Crystal record: IrCo6 (C2/m)

The starting structure is that of Co (Fm-3m), with 1/7 of the Co replaced by Ir in one ordered arrangement.

How was it computed?
Structure relaxed by PBEsol in the program VASP. Relaxed separately: the machine-learned potential MACE-MPA-0.

Computing times, on virtual CPUs of a shared server
Method | k-points | One run
PBEsol (VASP) | 14×14×5 | 2.8 min on 12 CPUs
MACE-MPA-0 | n/a | under 1 s on 1 CPU
One run is the wall time to compute the 7-atom cell from scratch, at fixed geometry with those k-points, plus any analysis of its bands, orbitals and charges, which differs between methods.

The density of states is a broadened average over interpolated bands, and can be 20% or more from the value at the Fermi level itself. The spins were started parallel, and another order may lie lower.

What does the calculation predict?
Formation energy (eV/atom): PBEsol gives 0.050, MACE-MPA-0 gives 0.043
Spin moment per atom (μB): PBEsol gives 1.35
Volume per atom (Å³): PBEsol gives 10.99, MACE-MPA-0 gives 11.60
Bulk modulus (GPa): MACE-MPA-0 gives 215
Density of states at E_F (states/eV per atom): PBEsol gives 1.35

It has no band gap in PBEsol, and the states at the Fermi level are mainly Co d.

What is known of its stability?
At 0 K, MACE-MPA-0 finds no imaginary vibration in a supercell of 28 atoms. In PBEsol it is unstable against its elements.

Where are the atoms?
{"space_group": "C2/m (No. 12)", "abc_angstrom": [8.271, 2.53, 7.381], "angles": [90, 95.03, 90], "sites": [["Co", "4i", 0.5714, 0, 0.2955], ["Co", "4i", 0.1441, 0, 0.5706], ["Co", "4i", 0.284, 0, 0.1515], ["Ir", "2a", 0, 0, 0]]}